Crystal record: La2HfRh4Pb3 (P-4m2)

This crystal was built from La2HfRh4Ge3 (P-4m2) by replacing Ge by Pb.

The geometry is from r2SCAN (VASP, 500 eV cutoff) under symmetry constraints. Values from PBEsol (VASP), the machine-learned potential PET-MAD-S 1.6 and BEEF-vdW (VASP) follow a separate relaxation.

Computing times, on virtual CPUs of a shared Intel Xeon server
Method | k-points | One run
r2SCAN (VASP) | 7×7×3 | not given
r2SCAN (GPAW) | 7×7×3 | 14 min on 8 CPUs
PBEsol (VASP) | 7×7×3 | not given
BEEF-vdW (VASP) | 7×7×3 | not given
PET-MAD-S 1.6 | n/a | under 1 s on 1 CPU
One run is the wall time to compute the 10-atom cell from scratch, at fixed geometry with those k-points, plus any analysis of its bands, orbitals and charges, which differs between methods.

BEEF-vdW is a GGA with nonlocal correlation for dispersion forces, fitted with surface chemistry in mind. The density of states is a broadened average over interpolated bands, and can be 20% or more from the value at the Fermi level itself.

Tetragonal, P-4m2 (No. 115), with a = 4.452 Å, c = 11.479 Å
Pb 1b (1/2, 1/2, 0), 2g (1/2, 0, 0.3699)
Rh 1c (1/2, 1/2, 1/2), 1d (0, 0, 1/2), 2g (1/2, 0, 0.1361)
La 2g (0, 1/2, 0.2583)
Hf 1a (0, 0, 0)

Formation energy (eV/atom): r2SCAN gives −0.574, PBEsol gives −0.462, PET-MAD-S 1.6 gives −0.573, BEEF-vdW gives −0.440
Volume per atom (Å³): r2SCAN gives 22.75, PBEsol gives 22.14, PET-MAD-S 1.6 gives 22.67, BEEF-vdW gives 23.55
Bulk modulus (GPa): PET-MAD-S 1.6 gives 109
Density of states at E_F (states/eV per atom): r2SCAN gives 0.63, PBEsol gives 0.65, BEEF-vdW gives 0.71

It has no band gap in r2SCAN.

At 0 K, PET-MAD-S 1.6 finds a vibration that is very soft or unstable.